Relaxed structures: AgCuSO4

In AgCuSO4, every S atom was replaced by Se or Te. Each began in the structure of AgCuSO4, and the atoms and the lattice relaxed within its symmetry.

AgCuSO4 (I-4), unstable to distortion according to a learned potential, relaxed in PBEsol (VASP):
{"group": "I-4", "cell": {"a": 5.693, "c": 5.641}, "sites": [["Ag", "2a", 0, 0, 0], ["Cu", "2b", 0, 0, 0.5], ["O", "8g", 0.1282, 0.6751, 0.5998], ["S", "2d", 0, 0.5, 0.75]]}

AgCuSO4 (I-4), unstable to distortion according to a learned potential, relaxed in rVV10 (our DFT code):
{"group": "I-4", "cell": {"a": 5.822, "c": 5.653}, "sites": [["Ag", "2a", 0, 0, 0], ["Cu", "2b", 0, 0, 0.5], ["O", "8g", 0.126, 0.6731, 0.598], ["S", "2d", 0, 0.5, 0.75]]}

AgCuSeO4 (I-4), relaxed in PBEsol (VASP):
{"group": "I-4", "cell": {"a": 5.796, "c": 5.83}, "sites": [["Ag", "2a", 0, 0, 0], ["Cu", "2b", 0, 0, 0.5], ["O", "8g", 0.1449, 0.6956, 0.586], ["Se", "2d", 0, 0.5, 0.75]]}

AgCuSeO4 (I-4), relaxed in rVV10 (our DFT code):
{"group": "I-4", "cell": {"a": 5.931, "c": 5.819}, "sites": [["Ag", "2a", 0, 0, 0], ["Cu", "2b", 0, 0, 0.5], ["O", "8g", 0.1416, 0.6941, 0.5833], ["Se", "2d", 0, 0.5, 0.75]]}

AgCuTeO4 (I-4), relaxed in PBEsol (VASP) (doubtful: two programs disagree under PBEsol):
{"group": "I-4", "cell": {"a": 5.859, "c": 5.967}, "sites": [["Ag", "2a", 0, 0, 0], ["Cu", "2b", 0, 0, 0.5], ["O", "8g", 0.1606, 0.7123, 0.5686], ["Te", "2d", 0, 0.5, 0.75]]}

AgCuTeO4 (I-4), relaxed in rVV10 (our DFT code):
{"group": "I-4", "cell": {"a": 5.999, "c": 5.994}, "sites": [["Ag", "2a", 0, 0, 0], ["Cu", "2b", 0, 0, 0.5], ["O", "8g", 0.1562, 0.7119, 0.5681], ["Te", "2d", 0, 0.5, 0.75]]}

AgCuSeO4 (I-4), held on the lattice of AgCuSO4, relaxed in r2SCAN (VASP):
{"group": "I-4", "cell": {"a": 5.739, "c": 5.64}, "sites": [["Ag", "2a", 0, 0, 0], ["Cu", "2b", 0, 0, 0.5], ["O", "8g", 0.1453, 0.6918, 0.582], ["Se", "2d", 0, 0.5, 0.75]]}

AgCuSeO4 (I-4), held on the lattice of AgCuSO4, relaxed in PBEsol (VASP):
{"group": "I-4", "cell": {"a": 5.693, "c": 5.641}, "sites": [["Ag", "2a", 0, 0, 0], ["Cu", "2b", 0, 0, 0.5], ["O", "8g", 0.1495, 0.6956, 0.5792], ["Se", "2d", 0, 0.5, 0.75]]}

AgCuSeO4 (I-4), held on the lattice of AgCuSO4, relaxed in rVV10 (our DFT code):
{"group": "I-4", "cell": {"a": 5.822, "c": 5.653}, "sites": [["Ag", "2a", 0, 0, 0], ["Cu", "2b", 0, 0, 0.5], ["O", "8g", 0.1459, 0.6943, 0.5768], ["Se", "2d", 0, 0.5, 0.75]]}
